Trigonal Cd4Zn2S3Te3 from first principles

The starting structure is that of CdTe (F-43m), with 1/3 of the Cd replaced by Zn and 1/2 of the Te replaced by S in one ordered arrangement.

Method
The geometry is from PBEsol (VASP, 450 eV cutoff) under symmetry constraints. Values from the hybrid HSE06 (VASP) and the machine-learned potential PET-OMat-S+D3(BJ) follow a separate relaxation.

Computing times, on virtual CPUs of a shared Intel Xeon server
Method | k-points | One run
PBEsol (VASP) | 8×8×1 | not given
r2SCAN (GPAW) | 8×8×1 | 4.5 min on 6 CPUs
HSE06 (VASP) | 4×4×1 | not given
r2SCANh (VASP) | 4×4×1 | not given
PET-OMat-S+D3(BJ) | n/a | under 1 s on 1 CPU
One run is the wall time to compute the 12-atom cell from scratch, at fixed geometry with those k-points, plus any analysis of its bands, orbitals and charges, which differs between methods. Semilocal runs correct the energies, forces and stresses of HSE06 (VASP) and r2SCANh (VASP) for a coarse k-mesh, and a single run's time leaves them out.

Spin-orbit coupling is left out of the properties listed below, though the crystal holds Te. The formation energy's elemental references include the S8 molecule. The HSE06 k-mesh is coarse, which can put its gap about 0.1 eV off.

Structure
The crystal is trigonal (P3m1). Its primitive cell in POSCAR format:
Cd4Zn2S3Te3
1.0
4.2559 0 0
-2.1279 3.6857 0
0 0 20.8514
S Zn Cd Te
3 2 4 3
Direct
0 0 0.1226
0.6667 0.3333 0.448
0.3333 0.6667 0.797
0 0 0.0116
0.6667 0.3333 0.3369
0.3333 0.6667 0.159
0 0 0.4843
0.3333 0.6667 0.6768
0.6667 0.3333 0.8336
0.3333 0.6667 0.2935
0 0 0.6185
0.6667 0.3333 0.9681

Properties
Property | PBEsol | HSE06 | PET-OMat-S+D3(BJ)
Band gap (eV) | 0.07 | 1.00 | n/a
Formation energy (eV/atom) | −0.495 | −0.664 | −0.521
Volume per atom (Å³) | 27.26 | 28.13 | 27.63
Bulk modulus (GPa) | 53 | n/a | n/a
Harmonic-mean electron mass (m_e) | n/a | 0.143 | n/a

The PBEsol gap is so narrow that the bands may be crossed or inverted.

Stability
At 0 K, PBEsol finds no imaginary vibration at the zone centre, though PET-OMat-S+D3(BJ) finds a vibration that is very soft or unstable.